Relaxed structures: Mn2GaSi

In Mn2GaSi, a fraction x of the Ga atoms was replaced by Sn. Every composition used one cell of 12 atoms with 3 of these sites, and the atoms and the lattice relaxed.

Mn2GaSi (Cmmm), spin-polarized, relaxed in PBEsol:
{"group": "Cmmm", "cell": {"a": 3.736, "b": 3.74, "c": 6.819}, "sites": [["Ga", "2b", 0, 0.5, 0], ["Mn", "4k", 0, 0, 0.2701], ["Si", "2c", 0, 0.5, 0.5]]}

Mn2GaSi (Cmmm), spin-polarized, relaxed in r2SCAN (doubtful):
{"group": "Cmmm", "cell": {"a": 3.714, "b": 3.725, "c": 7.231}, "sites": [["Ga", "2b", 0, 0.5, 0], ["Mn", "4k", 0, 0, 0.2677], ["Si", "2c", 0, 0.5, 0.5]]}

Mn6Ga2SnSi3 (Cmmm), spin-polarized, relaxed in r2SCAN (doubtful):
{"group": "Cmmm", "cell": {"a": 3.83, "b": 11.542, "c": 7.419}, "sites": [["Ga", "4i", 0, 0.1748, 0], ["Mn", "4k", 0, 0, 0.2785], ["Mn", "8n", 0, 0.3314, 0.2751], ["Si", "2c", 0, 0.5, 0.5], ["Si", "4j", 0, 0.1668, 0.5], ["Sn", "2b", 0, 0.5, 0]]}

Mn6Ga2SnSi3 (Cmmm), spin-polarized, relaxed in HSE06 (doubtful):
{"group": "Cmmm", "cell": {"a": 4.063, "b": 12.2, "c": 7.904}, "sites": [["Ga", "4i", 0, 0.1744, 0], ["Mn", "4k", 0, 0, 0.2761], ["Mn", "8n", 0, 0.3312, 0.2702], ["Si", "2c", 0, 0.5, 0.5], ["Si", "4j", 0, 0.1671, 0.5], ["Sn", "2b", 0, 0.5, 0]]}

Mn2SnSi (Cmmm), spin-polarized, relaxed in PBEsol:
{"group": "Cmmm", "cell": {"a": 4.093, "b": 4.101, "c": 6.299}, "sites": [["Mn", "4k", 0, 0, 0.2964], ["Si", "2c", 0, 0.5, 0.5], ["Sn", "2b", 0, 0.5, 0]]}
